Relaxed structures: Hf2TaGe2

One point defect at a time was put into Hf2TaGe2: Ge vacancy; Ta vacancy. The perfect cell has 30 atoms. Its lattice was held, and the atoms relaxed.

A neutral Ge vacancy in Hf2TaGe2 (P4/mbm), 30-atom cell, relaxed in r2SCAN (VASP):
{"group": "Amm2", "cell": {"a": 11.174, "b": 9.776, "c": 9.776}, "sites": [["Ge", "2a", 0, 0, 0.1196], ["Ge", "4c", 0.3301, 0, 0.8702], ["Ge", "4c", 0.3332, 0, 0.1319], ["Ge", "4d", 0, 0.1313, 0.4986], ["Ge", "8f", 0.3314, 0.1301, 0.5008], ["Hf", "2b", 0.5, 0, 0.3287], ["Hf", "2b", 0.5, 0, 0.6744], ["Hf", "4c", 0.1609, 0, 0.6757], ["Hf", "4c", 0.1632, 0, 0.3254], ["Hf", "4e", 0.5, 0.1734, 0.0013], ["Hf", "8f", 0.1646, 0.1729, 0.0001], ["Ta", "4d", 0, 0.2478, 0.7498], ["Ta", "8f", 0.3303, 0.2498, 0.2497]]}

A neutral Ge vacancy in Hf2TaGe2 (P4/mbm), 30-atom cell, relaxed in PBEsol (VASP):
{"group": "Amm2", "cell": {"a": 11.088, "b": 9.73, "c": 9.73}, "sites": [["Ge", "2a", 0, 0, 0.1194], ["Ge", "4c", 0.3308, 0, 0.8702], ["Ge", "4c", 0.333, 0, 0.1316], ["Ge", "4d", 0, 0.1311, 0.4992], ["Ge", "8f", 0.3311, 0.1301, 0.5009], ["Hf", "2b", 0.5, 0, 0.3287], ["Hf", "2b", 0.5, 0, 0.674], ["Hf", "4c", 0.1606, 0, 0.6772], ["Hf", "4c", 0.1632, 0, 0.3254], ["Hf", "4e", 0.5, 0.1737, 0.0013], ["Hf", "8f", 0.1645, 0.1726, 0.9991], ["Ta", "4d", 0, 0.2481, 0.7499], ["Ta", "8f", 0.3305, 0.2498, 0.2497]]}

A neutral Ta vacancy in Hf2TaGe2 (P4/mbm), 30-atom cell, relaxed in r2SCAN (VASP):
{"group": "P4/m", "cell": {"a": 6.913, "c": 11.174}, "sites": [["Ge", "4j", 0.1258, 0.3675, 0], ["Ge", "8l", 0.1302, 0.3691, 0.3326], ["Hf", "4k", 0.1745, 0.6716, 0.5], ["Hf", "8l", 0.1734, 0.6736, 0.1652], ["Ta", "1c", 0.5, 0.5, 0], ["Ta", "2g", 0, 0, 0.3451], ["Ta", "2h", 0.5, 0.5, 0.3264]]}

A neutral Ta vacancy in Hf2TaGe2 (P4/mbm), 30-atom cell, relaxed in PBEsol (VASP):
{"group": "P4/m", "cell": {"a": 6.88, "c": 11.088}, "sites": [["Ge", "4j", 0.1252, 0.3661, 0], ["Ge", "8l", 0.13, 0.3689, 0.3327], ["Hf", "4k", 0.1746, 0.6715, 0.5], ["Hf", "8l", 0.174, 0.6725, 0.1654], ["Ta", "1c", 0.5, 0.5, 0], ["Ta", "2g", 0, 0, 0.3448], ["Ta", "2h", 0.5, 0.5, 0.3276]]}
